Relaxed structures: Ta3NbMo2

The Nb and Mo atoms of Ta3NbMo2 were arranged in different patterns on the sites that they share. All patterns used one cell of 12 atoms with 6 of these sites, and the atoms and the lattice relaxed.

Ta3NbMo2 (P4/mmm), relaxed in PBEsol (GPAW):
{"group": "P4/mmm", "cell": {"a": 3.212, "c": 9.74}, "sites": [["Mo", "2h", 0.5, 0.5, 0.1655], ["Nb", "1d", 0.5, 0.5, 0.5], ["Ta", "1a", 0, 0, 0], ["Ta", "2g", 0, 0, 0.3252]]}

Ta3NbMo2 (P4/mmm), relaxed in TM (VASP):
{"group": "P4/mmm", "cell": {"a": 3.229, "c": 9.783}, "sites": [["Mo", "2h", 0.5, 0.5, 0.1655], ["Nb", "1d", 0.5, 0.5, 0.5], ["Ta", "1a", 0, 0, 0], ["Ta", "2g", 0, 0, 0.3246]]}

Ta3NbMo2 (I4/mmm), I4/mmm order with 67% unlike pairs, relaxed in PBEsol (GPAW):
{"group": "I4/mmm", "cell": {"a": 4.551, "c": 19.371}, "sites": [["Mo", "2a", 0, 0, 0], ["Mo", "2b", 0, 0, 0.5], ["Mo", "4e", 0, 0, 0.1672], ["Nb", "4e", 0, 0, 0.334], ["Ta", "4d", 0, 0.5, 0.25], ["Ta", "8g", 0, 0.5, 0.0816]]}

Ta3NbMo2 (I4/mmm), I4/mmm order with 67% unlike pairs, relaxed in TM (VASP):
{"group": "I4/mmm", "cell": {"a": 4.576, "c": 19.457}, "sites": [["Mo", "2a", 0, 0, 0], ["Mo", "2b", 0, 0, 0.5], ["Mo", "4e", 0, 0, 0.1672], ["Nb", "4e", 0, 0, 0.3339], ["Ta", "4d", 0, 0.5, 0.25], ["Ta", "8g", 0, 0.5, 0.0815]]}

Ta3NbMo2 (I4/mmm), I4/mmm order with 56% unlike pairs, relaxed in r2SCAN (VASP):
{"group": "I4/mmm", "cell": {"a": 4.59, "c": 19.496}, "sites": [["Mo", "4e", 0, 0, 0.0841], ["Mo", "4e", 0, 0, 0.2511], ["Nb", "4e", 0, 0, 0.4174], ["Ta", "4c", 0, 0.5, 0], ["Ta", "8g", 0, 0.5, 0.1685]]}

Ta3NbMo2 (I4/mmm), I4/mmm order with 56% unlike pairs, relaxed in PBEsol (GPAW):
{"group": "I4/mmm", "cell": {"a": 4.553, "c": 19.363}, "sites": [["Mo", "4e", 0, 0, 0.084], ["Mo", "4e", 0, 0, 0.2509], ["Nb", "4e", 0, 0, 0.4172], ["Ta", "4c", 0, 0.5, 0], ["Ta", "8g", 0, 0.5, 0.1683]]}

Ta3NbMo2 (I4/mmm), I4/mmm order with 56% unlike pairs, relaxed in TM (VASP):
{"group": "I4/mmm", "cell": {"a": 4.577, "c": 19.446}, "sites": [["Mo", "4e", 0, 0, 0.084], ["Mo", "4e", 0, 0, 0.2509], ["Nb", "4e", 0, 0, 0.4172], ["Ta", "4c", 0, 0.5, 0], ["Ta", "8g", 0, 0.5, 0.1684]]}
